Relaxed structures: Na2Li2PbSb2

The outermost plane of Li on both faces of a (10-11) film of Na2Li2PbSb2 was replaced by Cu, Ag or In. The film has 14 atoms in its cell. They relaxed, at the in-plane lattice that an earlier step gave it.

A (10-11) film of Na2Li2PbSb2, about 8 Å thick (on the ordered crystal's own axes), relaxed in PBEsol:
14
Lattice="8.9038 -0.0002 0 -1.3591 4.7284 0 0 0 20.409" pbc="T T F"
Li 6.428 4.407 6.994
Sb 1.446 0.416 7.173
Na 4.481 1.288 7.673
Pb 8.003 2.3 8.097
Na 1.987 3.131 8.734
Sb 4.906 3.97 9.24
Li 0.265 0.076 9.843
Li 5.921 1.702 10.566
Sb -0.08 2.537 11.169
Na 2.84 3.376 11.675
Pb 5.727 4.206 12.312
Na 1.704 0.49 12.736
Sb 4.739 1.362 13.236
Li 7.302 2.099 13.415

A (10-11) film of Na2Li2PbSb2, about 8 Å thick (on the ordered crystal's own axes), relaxed in r2SCAN:
14
Lattice="8.9038 -0.0002 0 -1.3591 4.7284 0 0 0 20.409" pbc="T T F"
Li 6.416 4.404 7.017
Sb 1.467 0.422 7.1
Na 4.502 1.294 7.682
Pb 8.046 2.313 8.028
Na 1.993 3.132 8.724
Sb 4.882 3.963 9.274
Li 0.26 0.075 9.827
Li 5.926 1.703 10.582
Sb -0.055 2.544 11.135
Na 2.833 3.374 11.685
Pb 5.685 4.193 12.381
Na 1.683 0.484 12.727
Sb 4.719 1.356 13.309
Li 7.315 2.103 13.392

A (10-11) film of Na2Li2PbSb2, about 8 Å thick (on the ordered crystal's own axes), with Cu for the outermost Li, relaxed in PBEsol:
14
Lattice="8.9038 -0.0002 0 -1.3591 4.7284 0 0 0 19.4215" pbc="T T F"
Sb 1.407 0.405 6.578
Na 4.607 1.324 6.771
Cu 6.621 4.463 7.103
Pb 7.891 2.268 7.843
Na 1.949 3.12 8.049
Sb 4.741 3.922 8.64
Li 0.82 0.236 9.408
Li 5.366 1.542 10.014
Sb 0.085 2.584 10.781
Na 2.878 3.387 11.372
Pb 5.839 4.238 11.578
Cu 7.11 2.044 12.319
Na 1.579 0.454 12.65
Sb 4.778 1.374 12.844

A (10-11) film of Na2Li2PbSb2, about 8 Å thick (on the ordered crystal's own axes), with Cu for the outermost Li, relaxed in r2SCAN:
14
Lattice="8.9038 -0.0002 0 -1.3591 4.7284 0 0 0 19.4215" pbc="T T F"
Sb 1.373 0.395 6.538
Na 4.588 1.319 6.751
Cu 6.58 4.451 7.126
Pb 7.893 2.269 7.836
Na 1.928 3.114 8.002
Sb 4.682 3.905 8.653
Li 0.914 0.263 9.4
Li 5.272 1.515 10.022
Sb 0.145 2.601 10.769
Na 2.899 3.393 11.42
Pb 5.837 4.237 11.586
Cu 7.151 2.055 12.296
Na 1.597 0.459 12.671
Sb 4.813 1.383 12.884

A (10-11) film of Na2Li2PbSb2, about 8 Å thick (on the ordered crystal's own axes), with Ag for the outermost Li, relaxed in PBEsol:
14
Lattice="8.9038 -0.0002 0 -1.3591 4.7284 0 0 0 19.4215" pbc="T T F"
Sb 1.398 0.402 6.612
Na 4.574 1.315 6.715
Ag 6.385 4.395 6.707
Pb 7.882 2.266 7.91
Na 1.912 3.109 7.996
Sb 4.636 3.892 8.647
Li 0.949 0.273 9.451
Li 5.237 1.505 9.97
Sb 0.191 2.614 10.774
Na 2.914 3.397 11.426
Pb 5.848 4.241 11.512
Na 1.611 0.463 12.706
Ag 7.346 2.112 12.715
Sb 4.788 1.376 12.81

A (10-11) film of Na2Li2PbSb2, about 8 Å thick (on the ordered crystal's own axes), with Ag for the outermost Li, relaxed in r2SCAN:
14
Lattice="8.9038 -0.0002 0 -1.3591 4.7284 0 0 0 19.4215" pbc="T T F"
Sb 1.347 0.387 6.588
Na 4.514 1.298 6.693
Ag 6.311 4.374 6.674
Pb 7.872 2.263 7.934
Na 1.875 3.099 7.934
Sb 4.562 3.871 8.64
Li 1.057 0.304 9.462
Li 5.129 1.474 9.959
Sb 0.264 2.636 10.781
Na 2.951 3.408 11.487
Pb 5.858 4.243 11.488
Na 1.672 0.481 12.728
Ag 7.419 2.133 12.747
Sb 4.838 1.391 12.833

A (10-11) film of Na2Li2PbSb2, about 8 Å thick (on the ordered crystal's own axes), with In for the outermost Li, relaxed in PBEsol:
14
Lattice="8.9038 -0.0002 0 -1.3591 4.7284 0 0 0 19.4215" pbc="T T F"
In 6.356 4.386 5.946
Sb 1.545 0.444 6.688
Na 4.715 1.355 6.777
Pb 8.026 2.307 7.67
Na 2.091 3.161 8.182
Sb 5.025 4.004 8.727
Li 0.379 0.109 9.328
Li 5.807 1.669 10.093
Sb -0.198 2.503 10.695
Na 2.735 3.346 11.239
Pb 5.705 4.199 11.751
Na 1.47 0.423 12.645
Sb 4.64 1.334 12.734
In 7.375 2.12 13.475

A (10-11) film of Na2Li2PbSb2, about 8 Å thick (on the ordered crystal's own axes), with In for the outermost Li, relaxed in r2SCAN:
14
Lattice="8.9038 -0.0002 0 -1.3591 4.7284 0 0 0 19.4215" pbc="T T F"
In 6.334 4.38 5.905
Sb 1.539 0.442 6.643
Na 4.706 1.353 6.77
Pb 8.029 2.308 7.65
Na 2.069 3.154 8.179
Sb 4.979 3.991 8.747
Li 0.415 0.119 9.326
Li 5.771 1.659 10.095
Sb -0.152 2.516 10.674
Na 2.758 3.352 11.242
Pb 5.701 4.198 11.771
Na 1.479 0.425 12.652
Sb 4.647 1.336 12.779
In 7.397 2.126 13.516
